Relaxed structures: La5Ir2Sb

In La5Ir2Sb, one Sb atom in 4 was replaced by In, Pb or Bi. All runs used one cell of 32 atoms, in which the atoms and the lattice relaxed.

La5Ir2Sb (Fmmm), relaxed in PBEsol (our DFT code):
{"group": "Fmmm", "cell": {"a": 11.385, "b": 11.391, "c": 13.656}, "sites": [["Ir", "8g", 0.1389, 0, 0.5], ["Ir", "8h", 0, 0.1387, 0], ["La", "8e", 0.25, 0.25, 0], ["La", "16m", 0, 0.1598, 0.3651], ["La", "16n", 0.1601, 0, 0.1349], ["Sb", "8f", 0.25, 0.25, 0.25]]}

La5Ir2Sb (Fmmm), relaxed in rMS-RPBEl (VASP):
{"group": "Fmmm", "cell": {"a": 11.505, "b": 11.515, "c": 13.902}, "sites": [["Ir", "8g", 0.1391, 0, 0], ["Ir", "8h", 0, 0.1391, 0.5], ["La", "8e", 0.25, 0.25, 0], ["La", "16m", 0, 0.1599, 0.1326], ["La", "16n", 0.1599, 0, 0.3673], ["Sb", "8f", 0.25, 0.25, 0.25]]}

La5Ir2Sb (Fmmm), relaxed in HSE06 (our DFT code):
{"group": "Fmmm", "cell": {"a": 11.555, "b": 11.563, "c": 13.909}, "sites": [["Ir", "8g", 0.1406, 0, 0.5], ["Ir", "8h", 0, 0.1404, 0], ["La", "8e", 0.25, 0.25, 0], ["La", "16m", 0, 0.1594, 0.3669], ["La", "16n", 0.1596, 0, 0.1331], ["Sb", "8f", 0.25, 0.25, 0.25]]}

In substituting for Sb in La5Ir2Sb (Fmmm), 1 in 4, relaxed in PBEsol (our DFT code):
{"group": "C222", "cell": {"a": 11.36, "b": 13.788, "c": 11.351}, "sites": [["In", "2a", 0, 0, 0], ["Ir", "4k", 0.25, 0.25, 0.1124], ["Ir", "4k", 0.25, 0.25, 0.3897], ["Ir", "8l", 0.1118, 0.2516, 0.7487], ["La", "4g", 0, 0.25, 0], ["La", "4h", 0, 0.2508, 0.5], ["La", "8l", 0.0882, 0.1175, 0.2499], ["La", "8l", 0.0911, 0.3857, 0.2493], ["La", "8l", 0.2498, 0.1151, 0.5893], ["La", "8l", 0.25, 0.3835, 0.9105], ["Sb", "2b", 0, 0.5, 0], ["Sb", "2c", 0, 0.5, 0.5], ["Sb", "2d", 0, 0, 0.5]]}

In substituting for Sb in La5Ir2Sb (Fmmm), 1 in 4, relaxed in r2SCAN (our DFT code):
{"group": "C222", "cell": {"a": 11.536, "b": 14.065, "c": 11.544}, "sites": [["In", "2a", 0, 0, 0], ["Ir", "4k", 0.25, 0.25, 0.109], ["Ir", "4k", 0.25, 0.25, 0.3933], ["Ir", "8l", 0.1083, 0.2517, 0.7483], ["La", "4g", 0, 0.2486, 0], ["La", "4h", 0, 0.2511, 0.5], ["La", "8l", 0.0896, 0.1193, 0.2496], ["La", "8l", 0.0917, 0.3835, 0.249], ["La", "8l", 0.2498, 0.1171, 0.5902], ["La", "8l", 0.2499, 0.3816, 0.909], ["Sb", "2b", 0, 0.5, 0], ["Sb", "2c", 0, 0.5, 0.5], ["Sb", "2d", 0, 0, 0.5]]}

In substituting for Sb in La5Ir2Sb (Fmmm), 1 in 4, relaxed in HSE06 (our DFT code):
{"group": "C222", "cell": {"a": 11.54, "b": 14.068, "c": 11.514}, "sites": [["In", "2a", 0, 0, 0], ["Ir", "4k", 0.25, 0.25, 0.1107], ["Ir", "4k", 0.25, 0.25, 0.3918], ["Ir", "8l", 0.1103, 0.252, 0.7481], ["La", "4g", 0, 0.2492, 0], ["La", "4h", 0, 0.2516, 0.5], ["La", "8l", 0.0874, 0.1203, 0.2502], ["La", "8l", 0.0923, 0.3839, 0.2492], ["La", "8l", 0.2496, 0.3812, 0.91], ["La", "8l", 0.2499, 0.1168, 0.589], ["Sb", "2b", 0, 0.5, 0], ["Sb", "2c", 0, 0.5, 0.5], ["Sb", "2d", 0, 0, 0.5]]}

Pb substituting for Sb in La5Ir2Sb (Fmmm), 1 in 4, relaxed in PBEsol (our DFT code):
{"group": "C222", "cell": {"a": 11.38, "b": 13.758, "c": 11.372}, "sites": [["Ir", "4k", 0.25, 0.25, 0.1113], ["Ir", "4k", 0.25, 0.25, 0.3895], ["Ir", "8l", 0.1112, 0.2511, 0.7488], ["La", "4g", 0, 0.2507, 0], ["La", "4h", 0, 0.2504, 0.5], ["La", "8l", 0.0894, 0.117, 0.2504], ["La", "8l", 0.0907, 0.3855, 0.2499], ["La", "8l", 0.2495, 0.3837, 0.9097], ["La", "8l", 0.25, 0.3848, 0.5893], ["Pb", "2a", 0, 0, 0], ["Sb", "2b", 0, 0.5, 0], ["Sb", "2c", 0, 0.5, 0.5], ["Sb", "2d", 0, 0, 0.5]]}

Pb substituting for Sb in La5Ir2Sb (Fmmm), 1 in 4, relaxed in r2SCAN (our DFT code):
{"group": "C222", "cell": {"a": 11.558, "b": 14.018, "c": 11.569}, "sites": [["Ir", "4k", 0.25, 0.25, 0.108], ["Ir", "4k", 0.25, 0.25, 0.3929], ["Ir", "8l", 0.1078, 0.2511, 0.7485], ["La", "4g", 0, 0.2499, 0], ["La", "4h", 0, 0.2505, 0.5], ["La", "8l", 0.0907, 0.1187, 0.25], ["La", "8l", 0.0913, 0.3833, 0.2497], ["La", "8l", 0.2498, 0.3819, 0.9083], ["La", "8l", 0.25, 0.1172, 0.5904], ["Pb", "2a", 0, 0, 0], ["Sb", "2b", 0, 0.5, 0], ["Sb", "2c", 0, 0.5, 0.5], ["Sb", "2d", 0, 0, 0.5]]}

Pb substituting for Sb in La5Ir2Sb (Fmmm), 1 in 4, relaxed in HSE06 (our DFT code):
{"group": "C222", "cell": {"a": 11.556, "b": 14.012, "c": 11.534}, "sites": [["Ir", "4k", 0.25, 0.25, 0.1097], ["Ir", "4k", 0.25, 0.25, 0.3912], ["Ir", "8l", 0.1097, 0.2512, 0.7483], ["La", "4g", 0, 0.2501, 0], ["La", "4h", 0, 0.2506, 0.5], ["La", "8l", 0.0897, 0.1189, 0.2502], ["La", "8l", 0.0911, 0.3837, 0.2497], ["La", "8l", 0.2497, 0.3819, 0.9091], ["La", "8l", 0.25, 0.3831, 0.5894], ["Pb", "2a", 0, 0, 0], ["Sb", "2b", 0, 0.5, 0], ["Sb", "2c", 0, 0.5, 0.5], ["Sb", "2d", 0, 0, 0.5]]}

Bi substituting for Sb in La5Ir2Sb (Fmmm), 1 in 4, relaxed in PBEsol (our DFT code):
{"group": "C222", "cell": {"a": 11.399, "b": 13.717, "c": 11.396}, "sites": [["Bi", "2a", 0, 0, 0], ["Ir", "4k", 0.25, 0.25, 0.1104], ["Ir", "4k", 0.25, 0.25, 0.3893], ["Ir", "8l", 0.1106, 0.2505, 0.7494], ["La", "4g", 0, 0.2523, 0], ["La", "4h", 0, 0.2505, 0.5], ["La", "8l", 0.0904, 0.3853, 0.2502], ["La", "8l", 0.0907, 0.1167, 0.2514], ["La", "8l", 0.2488, 0.3838, 0.9089], ["La", "8l", 0.25, 0.1153, 0.5897], ["Sb", "2b", 0, 0.5, 0], ["Sb", "2c", 0, 0.5, 0.5], ["Sb", "2d", 0, 0, 0.5]]}

Bi substituting for Sb in La5Ir2Sb (Fmmm), 1 in 4, relaxed in r2SCAN (our DFT code):
{"group": "C222", "cell": {"a": 11.574, "b": 13.977, "c": 11.595}, "sites": [["Bi", "2a", 0, 0, 0], ["Ir", "4k", 0.25, 0.25, 0.1072], ["Ir", "4k", 0.25, 0.25, 0.3926], ["Ir", "8l", 0.1072, 0.2506, 0.7495], ["La", "4g", 0, 0.2521, 0], ["La", "4h", 0, 0.2507, 0.5], ["La", "8l", 0.0915, 0.3834, 0.2502], ["La", "8l", 0.0917, 0.1186, 0.2512], ["La", "8l", 0.249, 0.3818, 0.9076], ["La", "8l", 0.2499, 0.1174, 0.591], ["Sb", "2b", 0, 0.5, 0], ["Sb", "2c", 0, 0.5, 0.5], ["Sb", "2d", 0, 0, 0.5]]}

Bi substituting for Sb in La5Ir2Sb (Fmmm), 1 in 4, relaxed in rMS-RPBEl (VASP):
{"group": "C222", "cell": {"a": 11.515, "b": 13.963, "c": 11.525}, "sites": [["Bi", "2a", 0, 0, 0], ["Ir", "4k", 0.25, 0.25, 0.1107], ["Ir", "4k", 0.25, 0.25, 0.3891], ["Ir", "8l", 0.1107, 0.2507, 0.7495], ["La", "4g", 0, 0.2523, 0], ["La", "4h", 0, 0.2511, 0.5], ["La", "8l", 0.0903, 0.119, 0.2513], ["La", "8l", 0.0905, 0.3832, 0.2502], ["La", "8l", 0.249, 0.3816, 0.9089], ["La", "8l", 0.2498, 0.1177, 0.5898], ["Sb", "2b", 0, 0.5, 0], ["Sb", "2c", 0, 0.5, 0.5], ["Sb", "2d", 0, 0, 0.5]]}

Bi substituting for Sb in La5Ir2Sb (Fmmm), 1 in 4, relaxed in HSE06 (our DFT code):
{"group": "C222", "cell": {"a": 11.569, "b": 13.965, "c": 11.563}, "sites": [["Bi", "2a", 0, 0, 0], ["Ir", "4k", 0.25, 0.25, 0.1089], ["Ir", "4k", 0.25, 0.25, 0.3908], ["Ir", "8l", 0.1092, 0.2507, 0.7494], ["La", "4g", 0, 0.2524, 0], ["La", "4h", 0, 0.2508, 0.5], ["La", "8l", 0.091, 0.3836, 0.2502], ["La", "8l", 0.091, 0.1185, 0.2512], ["La", "8l", 0.2491, 0.3821, 0.9084], ["La", "8l", 0.2499, 0.1171, 0.5901], ["Sb", "2b", 0, 0.5, 0], ["Sb", "2c", 0, 0.5, 0.5], ["Sb", "2d", 0, 0, 0.5]]}
